Relaxed structures: MgZn3O4

Shear strain was applied to MgZn3O4 between [001] and [100]. The strain is the decrease of the right angle between them, in hundredths of a radian. Indices refer to the conventional cell of the ordered crystal (Pm). On the hexagonal axes of the simpler crystal in which Mg and Zn aren't told apart, [001] is of the type <10-10> and [100] is of the type <0001>. Only the atoms relaxed in the strained cells.

MgZn3O4 (Pm), relaxed in LDA+U (Quantum ESPRESSO):
{"group": "Pm", "cell": {"a": 5.127, "b": 3.225, "c": 5.559, "beta": 90.0}, "sites": [["Mg", "1a", 0.5019, 0, 0.3314], ["O", "1a", 0.1202, 0, 0.3327], ["O", "1a", 0.6176, 0, 0.6652], ["O", "1b", 0.1195, 0.5, 0.833], ["O", "1b", 0.6166, 0.5, 0.1692], ["Zn", "1a", 0.0004, 0, 0.6672], ["Zn", "1b", 0.5037, 0.5, 0.8344], ["Zn", "1b", 0.9989, 0.5, 0.1668]]}

MgZn3O4 (Pm), +0.75% shear strain between [001] and [100], relaxed in PBEsol (VASP):
{"group": "Pm", "cell": {"a": 5.193, "b": 3.256, "c": 5.609, "beta": 90.42}, "sites": [["Mg", "1a", 0.4986, 0, 0.3318], ["O", "1a", 0.3818, 0, 0.6654], ["O", "1a", 0.8799, 0, 0.3321], ["O", "1b", 0.3826, 0.5, 0.1688], ["O", "1b", 0.8798, 0.5, 0.8323], ["Zn", "1a", 0.0002, 0, 0.6675], ["Zn", "1b", 0.0018, 0.5, 0.1669], ["Zn", "1b", 0.4964, 0.5, 0.8352]]}

MgZn3O4 (Pm), +0.75% shear strain between [001] and [100], relaxed in LDA+U (Quantum ESPRESSO):
{"group": "Pm", "cell": {"a": 5.128, "b": 3.225, "c": 5.559, "beta": 90.43}, "sites": [["Mg", "1a", 0.4981, 0, 0.3318], ["O", "1a", 0.3824, 0, 0.6649], ["O", "1a", 0.8798, 0, 0.3323], ["O", "1b", 0.3833, 0.5, 0.1689], ["O", "1b", 0.8805, 0.5, 0.8325], ["Zn", "1a", 0.9997, 0, 0.6676], ["Zn", "1b", 0.001, 0.5, 0.1672], ["Zn", "1b", 0.4964, 0.5, 0.8349]]}

MgZn3O4 (Pm), +1.5% shear strain between [001] and [100], relaxed in PBEsol (VASP):
{"group": "Pm", "cell": {"a": 5.194, "b": 3.256, "c": 5.61, "beta": 90.85}, "sites": [["Mg", "1a", 0.4986, 0, 0.3322], ["O", "1a", 0.3818, 0, 0.6651], ["O", "1a", 0.8799, 0, 0.3316], ["O", "1b", 0.3825, 0.5, 0.1685], ["O", "1b", 0.8798, 0.5, 0.8318], ["Zn", "1a", 0.0003, 0, 0.6679], ["Zn", "1b", 0.0017, 0.5, 0.1672], ["Zn", "1b", 0.4965, 0.5, 0.8357]]}

MgZn3O4 (Pm), +1.5% shear strain between [001] and [100], relaxed in LDA+U (Quantum ESPRESSO):
{"group": "Pm", "cell": {"a": 5.128, "b": 3.225, "c": 5.559, "beta": 90.86}, "sites": [["Mg", "1a", 0.4981, 0, 0.3321], ["O", "1a", 0.3824, 0, 0.6646], ["O", "1a", 0.8798, 0, 0.3318], ["O", "1b", 0.3833, 0.5, 0.1686], ["O", "1b", 0.8805, 0.5, 0.8321], ["Zn", "1a", 0.9998, 0, 0.6679], ["Zn", "1b", 0.0009, 0.5, 0.1675], ["Zn", "1b", 0.4964, 0.5, 0.8353]]}

MgZn3O4 (Pm), +2.25% shear strain between [001] and [100], relaxed in PBEsol (VASP):
{"group": "Pm", "cell": {"a": 5.194, "b": 3.256, "c": 5.61, "beta": 91.28}, "sites": [["Mg", "1a", 0.4986, 0, 0.3326], ["O", "1a", 0.3819, 0, 0.6649], ["O", "1a", 0.8799, 0, 0.3312], ["O", "1b", 0.3825, 0.5, 0.1682], ["O", "1b", 0.8798, 0.5, 0.8312], ["Zn", "1a", 0.0005, 0, 0.6682], ["Zn", "1b", 0.0015, 0.5, 0.1675], ["Zn", "1b", 0.4965, 0.5, 0.8362]]}

MgZn3O4 (Pm), +2.25% shear strain between [001] and [100], relaxed in LDA+U (Quantum ESPRESSO):
{"group": "Pm", "cell": {"a": 5.128, "b": 3.225, "c": 5.559, "beta": 91.29}, "sites": [["Mg", "1a", 0.4981, 0, 0.3325], ["O", "1a", 0.3825, 0, 0.6643], ["O", "1a", 0.8797, 0, 0.3314], ["O", "1b", 0.3832, 0.5, 0.1683], ["O", "1b", 0.8805, 0.5, 0.8316], ["Zn", "1a", 0.9999, 0, 0.6682], ["Zn", "1b", 0.0009, 0.5, 0.1678], ["Zn", "1b", 0.4964, 0.5, 0.8358]]}
